Crystal record: CaPdGa6 (P4/mmm)

This crystal was built from CaPdAl6 (P4/mmm) by replacing Al by Ga.

Our DFT code relaxed the cell in r2SCAN, with our DFT code's soft PAW datasets, plane waves to 500 eV, Gaussian smearing of 0.1 eV. A copy was also relaxed with the hybrid HSE06 (our DFT code), PBEsol (our DFT code) and the machine-learned potential MACE-MPA-0.

Computing times, on virtual CPUs of a shared AMD EPYC server
Method | k-points | One run
r2SCAN (our DFT code) | 10×10×5 | 63 s on 1 CPU
r2SCAN (VASP) | 10×10×5 | not given
PBEsol (our DFT code) | 10×10×5 | 42 s on 1 CPU
r2SCAN+rVV10+SOC (our DFT code) | 10×10×5 | 83 s on 2 CPUs
MS-PBEl (VASP) | 10×10×5 | not given
HSE06 (our DFT code) | 8×8×4 | 45 s on 6 CPUs
MACE-MPA-0 | n/a | under 1 s on 1 CPU
One run is the wall time to compute the 8-atom cell from scratch, at fixed geometry with those k-points, plus any analysis of its bands, orbitals and charges, which differs between methods.

HSE06 tends to make a metal's bands too wide and its moments too large, so a GGA is often nearer to measurement. The density of states is a broadened average over interpolated bands, and can be 20% or more from the value at the Fermi level itself.

Property | r2SCAN | HSE06 | PBEsol | MACE-MPA-0
Formation energy (eV/atom) | −0.456 | −0.470 | −0.442 | −0.429
Volume per atom (Å³) | 18.77 | 19.13 | 18.53 | 19.71
Bulk modulus (GPa) | n/a | 71 | 74 | 58
Density of states at E_F (states/eV per atom) | 0.24 | 0.25 | 0.26 | n/a
Shear modulus (GPa) | n/a | 31 | n/a | 22
Debye temperature from elasticity (K) | n/a | 280 | n/a | 238
Highest phonon at Γ (cm⁻¹) | 254 | 257 | 256 | 225

It has no band gap in r2SCAN. It has none in HSE06 either.

At 0 K, r2SCAN finds no imaginary vibration at the zone centre.

Tetragonal, P4/mmm (No. 123), with a = 4.314 Å, c = 8.069 Å
Ga 2h (1/2, 1/2, 0.150), 4i (0, 1/2, 0.328)
Ca 1a (0, 0, 0)
Pd 1b (0, 0, 1/2)